Relaxed structures: MgCd3Te4

In MgCd3Te4, one Cd atom in 12 (site 2 of 3) was replaced by Al or Ga. All runs used one cell of 32 atoms, in which the atoms and the lattice relaxed.

MgCd3Te4 (Cm), relaxed in PBE0:
{"group": "Cm", "cell": {"a": 17.098, "b": 4.62, "c": 7.993, "beta": 117.87}, "sites": [["Cd", "2a", 0.2498, 0, 0.5822], ["Cd", "2a", 0.2511, 0.5, 0.0851], ["Cd", "2a", 0.4996, 0.5, 0.6662], ["Mg", "2a", 0.4994, 0, 0.1667], ["Te", "2a", 0.1853, 0.5, 0.3516], ["Te", "2a", 0.1877, 0, 0.8547], ["Te", "2a", 0.4377, 0, 0.7743], ["Te", "2a", 0.4393, 0.5, 0.2693]]}

Al substituting for Cd (site 2 of 3) in MgCd3Te4 (Cm), 1 in 12, relaxed in r2SCAN:
32
Lattice="3.7205 -4.6825 -7.0187 3.7205 4.6825 -7.0187 13.2611 4.6825 6.9691" pbc="T T T"
Cd 6.192 -0.003 -11.67
Te 10.377 0.002 -9.519
Te 5.754 0.019 -8.857
Te 14.224 2.341 -8.923
Mg 4.392 -2.341 -8.164
Cd 8.307 -0.004 -7.591
Te 16.946 4.697 -6.073
Te 8.463 -2.341 -6.006
Te 8.626 2.341 -5.942
Te 3.885 -2.341 -5.416
Te 12.334 0.061 -5.434
Te 3.916 2.341 -5.413
Te 12.334 4.622 -5.434
Al 11.056 2.341 -4.763
Cd 2.472 0.003 -4.652
Cd 6.383 -2.341 -4.09
Cd 6.423 2.341 -4.083
Cd 14.894 4.673 -4.122
Te 6.656 -0.002 -2.5
Te 15.18 2.341 -2.539
Te 15.118 7.024 -2.55
Te 10.535 2.341 -2.085
Te 2.033 -0.019 -1.838
Mg 9.131 -0.008 -1.22
Mg 9.131 4.69 -1.22
Mg 17.589 7.024 -1.214
Cd 13.063 2.341 -0.67
Cd 4.587 0.004 -0.572
Cd 13.042 7.024 -0.622
Te 13.226 4.668 0.946
Cd 7.27 2.341 2.306
Cd 11.174 4.692 2.897

Al substituting for Cd (site 2 of 3) in MgCd3Te4 (Cm), 1 in 12, relaxed in PBEsol:
32
Lattice="3.6963 -4.6425 -6.9685 3.6963 4.6425 -6.9685 13.1269 4.6425 6.8939" pbc="T T T"
Cd 6.15 -0.002 -11.589
Te 10.285 0.003 -9.466
Te 14.12 2.321 -8.869
Te 5.731 0.021 -8.804
Mg 4.375 -2.321 -8.108
Cd 8.252 0.001 -7.539
Te 8.38 -2.321 -5.973
Te 16.794 4.657 -6.05
Te 8.531 2.321 -5.907
Te 3.848 -2.321 -5.375
Te 12.224 0.04 -5.401
Te 3.877 2.321 -5.37
Te 12.224 4.602 -5.401
Al 10.965 2.321 -4.747
Cd 2.454 0.002 -4.62
Cd 6.324 -2.321 -4.068
Cd 6.362 2.321 -4.056
Cd 14.762 4.632 -4.115
Te 15.034 2.321 -2.55
Te 14.969 6.964 -2.563
Te 6.588 -0.003 -2.497
Te 10.457 2.321 -2.083
Te 2.035 -0.021 -1.835
Mg 9.053 -0.001 -1.219
Mg 9.053 4.644 -1.219
Mg 17.428 6.964 -1.233
Cd 12.953 2.321 -0.682
Cd 4.556 -0.001 -0.571
Cd 12.937 6.964 -0.632
Te 13.097 4.628 0.919
Cd 7.171 2.321 2.291
Cd 11.066 4.653 2.854

Al substituting for Cd (site 2 of 3) in MgCd3Te4 (Cm), 1 in 12, relaxed in HSE06:
32
Lattice="3.7356 -4.6412 -7.0696 3.7356 4.6412 -7.0696 13.3277 4.6412 7.0264" pbc="T T T"
Cd 6.226 -0.008 -11.78
Te 10.422 0.003 -9.569
Te 5.784 0.01 -8.963
Te 14.295 2.321 -8.998
Mg 4.383 -2.321 -8.243
Cd 8.318 0.006 -7.665
Te 8.507 -2.321 -6.054
Te 17.034 4.644 -6.091
Te 8.655 2.321 -5.988
Te 3.932 -2.321 -5.477
Te 12.421 0.056 -5.484
Te 3.971 2.321 -5.474
Te 12.421 4.585 -5.484
Cd 2.49 0.008 -4.71
Al 11.089 2.321 -4.721
Cd 14.969 4.637 -4.152
Cd 6.424 -2.321 -4.126
Cd 6.468 2.321 -4.119
Te 6.686 -0.003 -2.499
Te 15.218 2.321 -2.529
Te 15.197 6.962 -2.539
Te 10.564 2.321 -2.024
Te 2.049 -0.01 -1.893
Mg 9.164 0.001 -1.2
Mg 9.164 4.64 -1.2
Mg 17.684 6.962 -1.226
Cd 4.582 -0.006 -0.595
Cd 13.097 2.321 -0.644
Cd 13.096 6.962 -0.633
Te 13.299 4.638 0.979
Cd 7.282 2.321 2.329
Cd 11.233 4.646 2.917

Ga substituting for Cd (site 2 of 3) in MgCd3Te4 (Cm), 1 in 12, spin-polarized, relaxed in r2SCAN:
32
Lattice="3.7321 -4.6252 -7.0732 3.7321 4.6252 -7.0732 13.3424 4.6252 7.0442" pbc="T T T"
Cd 6.228 -0.004 -11.782
Te 10.414 0.001 -9.573
Te 5.777 0.003 -8.975
Te 14.307 2.313 -8.992
Mg 4.363 -2.313 -8.258
Mg 4.363 2.313 -8.257
Cd 8.307 0.012 -7.672
Te 8.513 -2.313 -6.057
Te 17.057 4.625 -6.07
Te 8.595 2.313 -6.018
Te 3.943 -2.313 -5.486
Te 12.465 0.005 -5.499
Te 3.962 2.313 -5.483
Te 12.465 4.62 -5.499
Cd 2.496 0.004 -4.709
Ga 11.082 2.313 -4.698
Cd 6.433 -2.313 -4.127
Cd 6.46 2.313 -4.131
Cd 14.971 4.628 -4.148
Te 6.682 -0.001 -2.5
Te 15.215 2.313 -2.519
Te 15.217 6.938 -2.518
Te 2.045 -0.003 -1.902
Te 10.566 2.313 -1.932
Mg 9.163 -0.002 -1.199
Mg 9.163 4.627 -1.199
Cd 4.575 -0.012 -0.599
Cd 13.1 2.313 -0.622
Cd 13.107 6.938 -0.624
Te 13.325 4.626 1.003
Cd 7.282 2.313 2.349
Cd 11.239 4.623 2.926

Ga substituting for Cd (site 2 of 3) in MgCd3Te4 (Cm), 1 in 12, spin-polarized, relaxed in PBEsol:
32
Lattice="3.7012 -4.5874 -7.0108 3.7012 4.5874 -7.0108 13.2145 4.5874 6.973" pbc="T T T"
Cd 6.172 -0.003 -11.68
Te 10.314 0.001 -9.498
Te 5.744 0.003 -8.901
Te 14.192 2.294 -8.916
Mg 4.331 -2.294 -8.186
Mg 4.33 2.294 -8.183
Cd 8.242 0.012 -7.602
Te 8.43 -2.294 -6.006
Te 8.515 2.294 -5.965
Te 16.897 4.588 -6.024
Te 3.901 -2.294 -5.428
Te 12.344 -0.001 -5.443
Te 3.92 2.294 -5.423
Te 12.344 4.588 -5.443
Cd 2.471 0.003 -4.669
Ga 10.988 2.294 -4.671
Cd 6.371 -2.294 -4.093
Cd 6.398 2.294 -4.096
Cd 14.832 4.591 -4.119
Te 6.613 -0.001 -2.487
Te 15.066 2.294 -2.514
Te 15.067 6.881 -2.51
Te 2.043 -0.003 -1.89
Te 10.489 2.294 -1.939
Mg 9.082 0.002 -1.192
Mg 9.082 4.585 -1.192
Cd 4.541 -0.012 -0.591
Cd 12.986 2.294 -0.622
Cd 12.994 6.881 -0.62
Te 13.195 4.587 0.987
Cd 7.202 2.294 2.328
Cd 11.131 4.583 2.892

Ga substituting for Cd (site 2 of 3) in MgCd3Te4 (Cm), 1 in 12, spin-polarized, relaxed in PBE0:
32
Lattice="3.7326 -4.6223 -7.0772 3.7326 4.6223 -7.0772 13.3317 4.6223 7.0415" pbc="T T T"
Cd 6.233 -0.005 -11.789
Te 10.405 0.002 -9.585
Te 5.776 0.001 -8.984
Te 14.304 2.311 -9.011
Mg 4.363 2.311 -8.262
Cd 8.304 0.015 -7.677
Te 8.508 -2.311 -6.067
Te 17.051 4.617 -6.077
Te 8.601 2.311 -6.024
Te 3.942 -2.311 -5.493
Te 12.464 0.004 -5.513
Te 3.967 2.311 -5.487
Te 12.464 4.618 -5.513
Cd 2.5 0.005 -4.712
Ga 11.094 2.311 -4.67
Cd 14.966 4.626 -4.158
Cd 6.434 -2.311 -4.136
Cd 6.469 2.311 -4.141
Te 6.672 -0.002 -2.508
Te 15.194 2.311 -2.526
Te 15.207 6.933 -2.526
Te 2.044 -0.001 -1.906
Te 10.546 2.311 -1.904
Mg 9.15 -0.009 -1.202
Mg 17.688 2.311 -1.225
Mg 9.15 4.631 -1.202
Cd 4.571 -0.015 -0.6
Cd 13.089 2.311 -0.615
Cd 13.098 6.933 -0.632
Te 13.318 4.627 1
Cd 7.28 2.311 2.336
Cd 11.234 4.618 2.919

Ga substituting for Cd (site 2 of 3) in MgCd3Te4 (Cm), 1 in 12, spin-polarized, relaxed in HSE06:
32
Lattice="3.7359 -4.6265 -7.083 3.7359 4.6265 -7.083 13.3422 4.6265 7.0467" pbc="T T T"
Cd 6.238 -0.005 -11.799
Te 10.416 0.002 -9.591
Te 5.78 0.002 -8.991
Te 14.314 2.313 -9.017
Mg 4.362 -2.313 -8.272
Mg 4.368 2.313 -8.268
Cd 8.31 0.014 -7.685
Te 8.516 -2.313 -6.072
Te 17.064 4.622 -6.084
Te 8.606 2.313 -6.03
Te 3.947 -2.313 -5.497
Te 12.473 0.006 -5.517
Te 3.97 2.313 -5.492
Te 12.473 4.621 -5.517
Cd 2.502 0.005 -4.716
Ga 11.098 2.313 -4.68
Cd 14.98 4.63 -4.16
Cd 6.44 -2.313 -4.138
Cd 6.474 2.313 -4.142
Te 6.68 -0.002 -2.508
Te 15.209 2.313 -2.527
Te 15.22 6.94 -2.527
Te 2.044 -0.002 -1.908
Te 10.556 2.313 -1.912
Mg 9.159 -0.007 -1.202
Mg 9.159 4.634 -1.202
Cd 4.574 -0.014 -0.602
Cd 13.1 2.313 -0.618
Cd 13.108 6.94 -0.633
Te 13.328 4.631 0.999
Cd 7.286 2.313 2.339
Cd 11.244 4.623 2.923
